Relaxed structures: Zr3TiO8

Hydrostatic pressure was applied to Zr3TiO8. The atoms and the lattice relaxed at each pressure.

Zr3TiO8 (P-4m2), at 2 GPa, relaxed in PBEsol (VASP):
{"group": "P-4m2", "cell": {"a": 3.528, "c": 10.265}, "sites": [["O", "2g", 0, 0.5, 0.1528], ["O", "2g", 0, 0.5, 0.4112], ["O", "2g", 0, 0.5, 0.6461], ["O", "2g", 0, 0.5, 0.8984], ["Ti", "1d", 0, 0, 0.5], ["Zr", "1a", 0, 0, 0], ["Zr", "2f", 0.5, 0.5, 0.2543]]}

Zr3TiO8 (P-4m2), at 4 GPa, relaxed in PBEsol (VASP):
{"group": "P-4m2", "cell": {"a": 3.519, "c": 10.214}, "sites": [["O", "2g", 0, 0.5, 0.1519], ["O", "2g", 0, 0.5, 0.4102], ["O", "2g", 0, 0.5, 0.645], ["O", "2g", 0, 0.5, 0.8974], ["Ti", "1d", 0, 0, 0.5], ["Zr", "1a", 0, 0, 0], ["Zr", "2f", 0.5, 0.5, 0.2544]]}

Zr3TiO8 (P-4m2), at 6 GPa, relaxed in PBEsol (VASP):
{"group": "P-4m2", "cell": {"a": 3.51, "c": 10.168}, "sites": [["O", "2g", 0, 0.5, 0.151], ["O", "2g", 0, 0.5, 0.4092], ["O", "2g", 0, 0.5, 0.644], ["O", "2g", 0, 0.5, 0.8964], ["Ti", "1d", 0, 0, 0.5], ["Zr", "1a", 0, 0, 0], ["Zr", "2f", 0.5, 0.5, 0.2545]]}
